Crystal record: LaBiSc2O6 (I-42m)

LaBiSc2O6 was built from LaYAl2O6 (I-42m; itself made from LaAlO3 by substitution) by replacing Al by Sc, then replacing Y by Bi.

PBEsol: plane-wave DFT (VASP), gave the structure
MACE-MPA-0: machine-learned potential, relaxed for itself
r2SCAN: meta-GGA DFT (VASP), at the PBEsol geometry

Computing times, on virtual CPUs of a shared server
Method | k-points | One run
PBEsol (VASP) | 6×6×6 | 2.9 min on 1 CPU
r2SCAN (VASP) | 6×6×6 | 4.1 min on 2 CPUs
MACE-MPA-0 | n/a | under 1 s on 1 CPU
One run is the wall time to compute the 10-atom cell from scratch, at fixed geometry with those k-points, plus any analysis of its bands, orbitals and charges, which differs between methods.

A machine-learned potential finds that this structure, once disturbed, distorts and gains at least 83 meV per atom. Spin-orbit coupling is left out of the properties listed below, though the crystal holds Bi.

The crystal is tetragonal (I-42m). Its primitive cell in fractional coordinates:
a, b, c = 5.689, 5.689, 5.689 Å; α, β, γ = 120.51°, 120.51°, 89.12°
O 0.5795 0.5795 0.6523
O 0.9273 0.9273 0.3477
O 0.0727 0.4205 0
O 0.4205 0.0727 0
O 0.5 0 0.5
O 0 0.5 0.5
Sc 0.75 0.25 0.5
Sc 0.25 0.75 0.5
Bi 0 0 0
La 0.5 0.5 0

La has 8 O at 2.48 to 2.82 Å; Sc has 6 O at 2.03 to 2.09 Å; Bi has 8 O at 2.43 to 2.82 Å.

Property | Method and value
Band gap (eV) | PBEsol gives 2.22, r2SCAN gives 2.62
Formation energy (eV/atom) | PBEsol gives −2.963
Volume per atom (Å³) | PBEsol gives 12.92, MACE-MPA-0 gives 13.45
Harmonic-mean electron mass (m_e) | PBEsol gives 0.432

In PBEsol the gap is nearly direct; the valence edge is mainly O p; the conduction edge is mainly Bi p.

At 0 K, MACE-MPA-0 finds it unstable, with imaginary vibration at the zone centre (down to 185i cm⁻¹).